Computed properties of Na3PTe4 (Pmn21)

Na3PTe4 was modelled from Ag3PSe4 (Pmn21) by replacing Ag by Na, then replacing Se by Te.

The geometry is from HSE06 (VASP, 370 eV cutoff) under symmetry constraints. Values from r2SCAN (VASP) and the machine-learned potential PET-OMat-S follow a separate relaxation.

Computing times, on virtual CPUs of a shared Intel Xeon server
Method | k-points | One run
HSE06 (VASP) | 3×3×3 | not given
r2SCAN (VASP) | 3×3×3 | not given
MS0 (VASP) | 3×3×3 | not given
r2SCAN+D3(BJ) (GPAW) | 3×3×3 | 5.3 min on 2 CPUs
M06 (VASP) | 2×2×2 | not given
PET-OMat-S | n/a | under 1 s on 1 CPU
One run is the wall time to compute the 16-atom cell from scratch, at fixed geometry with those k-points, plus any analysis of its bands, orbitals and charges, which differs between methods. Semilocal runs correct the energies, forces and stresses of HSE06 (VASP) for a coarse k-mesh, and a single run's time leaves them out.

An atom moved by 1.8 Å as the cell relaxed, so its bonds may not be those that it was built with. The cell's proportions changed by 27% as it relaxed. Spin-orbit coupling is left out of the properties listed below, though the crystal holds Te. The formation energy's elemental references include orthorhombic P. The HSE06 k-mesh is coarse, which can put its gap about 0.05 eV off.

The crystal is orthorhombic (Pmn21). Its primitive cell in POSCAR format:
Na3PTe4
1.0
8.9496 0 0
0 7.1466 0
0 0 8.3595
P Te Na
2 8 6
Direct
0 0.3018 0.4813
0.5 0.6982 0.9813
0 0.9977 0.3444
0.5 0.0023 0.8444
0 0.2117 0.7665
0.5 0.7883 0.2665
0.2229 0.4858 0.3954
0.2771 0.5142 0.8954
0.7771 0.4858 0.3954
0.7229 0.5142 0.8954
0 0.6032 0.1113
0.5 0.3968 0.6113
0.2174 0.8473 0.6341
0.2826 0.1527 0.1341
0.7826 0.8473 0.6341
0.7174 0.1527 0.1341

Band gap (eV): HSE06 gives 1.66, r2SCAN gives 1.01
Formation energy (eV/atom): HSE06 gives −0.551, r2SCAN gives −0.584, PET-OMat-S gives −0.483
Volume per atom (Å³): HSE06 gives 33.42, r2SCAN gives 33.25, PET-OMat-S gives 34.10
Bulk modulus (GPa): PET-OMat-S gives 17

In HSE06 the gap is indirect; the valence edge is mainly Te p. M06 typically makes a semiconductor's gap 0.5 eV too wide. The hybrid M06 in the program VASP disagrees on the band gap, giving 2.31 eV.

At 0 K, PET-OMat-S finds no imaginary vibration at the zone centre.